Relaxed structures: YPd2Sn

One point defect at a time was put into YPd2Sn: Sn-on-Y antisite; Sn-on-Pd antisite; Pd interstitial. The perfect cell has 32 atoms. Its lattice was held, and the atoms relaxed.

YPd2Sn (P63/mmc), relaxed in PBEsol:
{"group": "P6_3/mmc", "cell": {"a": 4.53, "c": 8.834}, "sites": [["Pd", "4f", "1/3", "2/3", 0.085], ["Sn", "2a", 0, 0, 0], ["Y", "2d", "1/3", "2/3", 0.75]]}

A neutral Sn-on-Y antisite in YPd2Sn (P63/mmc), 32-atom cell, relaxed in r2SCAN:
{"group": "P-6m2", "cell": {"a": 9.119, "c": 8.95}, "sites": [["Pd", "2g", 0, 0, 0.1644], ["Pd", "2i", "2/3", "1/3", 0.3358], ["Pd", "6n", 0.0015, 0.5007, 0.166], ["Pd", "6n", 0.1624, 0.3248, 0.3375], ["Sn", "1b", 0, 0, 0.5], ["Sn", "2h", "1/3", "2/3", 0.2648], ["Sn", "6n", 0.3351, 0.1676, 0.2377], ["Y", "1e", "2/3", "1/3", 0], ["Y", "3j", 0.1691, 0.3382, 0], ["Y", "3k", 0.5013, 0.0026, 0.5]]}

A neutral Sn-on-Y antisite in YPd2Sn (P63/mmc), 32-atom cell, relaxed in PBEsol:
{"group": "P-6m2", "cell": {"a": 9.061, "c": 8.834}, "sites": [["Pd", "2g", 0, 0, 0.3357], ["Pd", "2h", "1/3", "2/3", 0.164], ["Pd", "6n", 0.008, 0.504, 0.3373], ["Pd", "6n", 0.335, 0.1675, 0.1656], ["Sn", "1d", "1/3", "2/3", 0.5], ["Sn", "2i", "2/3", "1/3", 0.265], ["Sn", "6n", 0.1658, 0.3317, 0.2375], ["Y", "1a", 0, 0, 0], ["Y", "3j", 0.5025, 0.0051, 0], ["Y", "3k", 0.3304, 0.1652, 0.5]]}

A neutral Sn-on-Pd antisite in YPd2Sn (P63/mmc), 32-atom cell, relaxed in r2SCAN:
{"group": "P3m1", "cell": {"a": 9.119, "c": 8.95}, "sites": [["Pd", "1a", 0, 0, 0.5975], ["Pd", "1a", 0, 0, 0.9178], ["Pd", "1b", "1/3", "2/3", 0.0942], ["Pd", "3d", 0.0036, 0.5018, 0.9139], ["Pd", "3d", 0.0077, 0.5039, 0.5785], ["Pd", "3d", 0.3317, 0.1659, 0.0821], ["Pd", "3d", 0.3336, 0.1668, 0.4143], ["Sn", "1b", "1/3", "2/3", 0.3943], ["Sn", "1c", "2/3", "1/3", 0.5125], ["Sn", "1c", "2/3", "1/3", 0.9816], ["Sn", "3d", 0.1603, 0.3205, 0.5155], ["Sn", "3d", 0.1669, 0.3337, 0.9995], ["Y", "1a", 0, 0, 0.2523], ["Y", "1b", "1/3", "2/3", 0.7571], ["Y", "3d", 0.3356, 0.1678, 0.7507], ["Y", "3d", 0.5134, 0.0268, 0.2429]]}

A neutral Sn-on-Pd antisite in YPd2Sn (P63/mmc), 32-atom cell, relaxed in PBEsol:
{"group": "P3m1", "cell": {"a": 9.061, "c": 8.834}, "sites": [["Pd", "1b", "1/3", "2/3", 0.5978], ["Pd", "1b", "1/3", "2/3", 0.9181], ["Pd", "1c", "2/3", "1/3", 0.092], ["Pd", "3d", 0.1664, 0.3329, 0.4141], ["Pd", "3d", 0.1673, 0.3346, 0.0826], ["Pd", "3d", 0.3368, 0.1684, 0.9131], ["Pd", "3d", 0.3401, 0.1701, 0.5793], ["Sn", "1a", 0, 0, 0.5138], ["Sn", "1a", 0, 0, 0.9804], ["Sn", "1c", "2/3", "1/3", 0.3935], ["Sn", "3d", 0.0127, 0.5063, 0.5156], ["Sn", "3d", 0.5003, 0.0005, 0.9998], ["Y", "1b", "1/3", "2/3", 0.2529], ["Y", "1c", "2/3", "1/3", 0.7556], ["Y", "3d", 0.1661, 0.3322, 0.7509], ["Y", "3d", 0.3067, 0.1534, 0.2432]]}

A neutral Pd interstitial in YPd2Sn (P63/mmc), 32-atom cell, relaxed in r2SCAN:
{"group": "Amm2", "cell": {"a": 8.95, "b": 9.119, "c": 15.794}, "sites": [["Pd", "2b", 0.5, 0, 0.9985], ["Pd", "4c", 0.1649, 0, 0.1671], ["Pd", "4c", 0.167, 0, 0.6651], ["Pd", "4c", 0.3259, 0, 0.3318], ["Pd", "4c", 0.336, 0, 0.8335], ["Pd", "8f", 0.1649, 0.2471, 0.4142], ["Pd", "8f", 0.336, 0.2475, 0.081], ["Sn", "4c", 0.2063, 0, 0.9985], ["Sn", "4c", 0.2505, 0, 0.4998], ["Sn", "8f", 0.2498, 0.248, 0.7478], ["Y", "2a", 0, 0, 0.3319], ["Y", "2a", 0, 0, 0.827], ["Y", "2b", 0.5, 0, 0.1751], ["Y", "2b", 0.5, 0, 0.6653], ["Y", "4d", 0, 0.2426, 0.5842], ["Y", "4e", 0.5, 0.2352, 0.4101]]}

A neutral Pd interstitial in YPd2Sn (P63/mmc), 32-atom cell, relaxed in PBEsol:
{"group": "Amm2", "cell": {"a": 8.834, "b": 9.061, "c": 15.694}, "sites": [["Pd", "2b", 0.5, 0, 0.9985], ["Pd", "4c", 0.1645, 0, 0.1672], ["Pd", "4c", 0.1668, 0, 0.6652], ["Pd", "4c", 0.3266, 0, 0.3318], ["Pd", "4c", 0.3365, 0, 0.8341], ["Pd", "8f", 0.1644, 0.2469, 0.4141], ["Pd", "8f", 0.3365, 0.2466, 0.0806], ["Sn", "4c", 0.2031, 0, 0.9985], ["Sn", "4c", 0.25, 0, 0.4999], ["Sn", "8f", 0.2507, 0.2479, 0.7478], ["Y", "2a", 0, 0, 0.3317], ["Y", "2a", 0, 0, 0.8266], ["Y", "2b", 0.5, 0, 0.1751], ["Y", "2b", 0.5, 0, 0.665], ["Y", "4d", 0, 0.2424, 0.5845], ["Y", "4e", 0.5, 0.235, 0.4103]]}
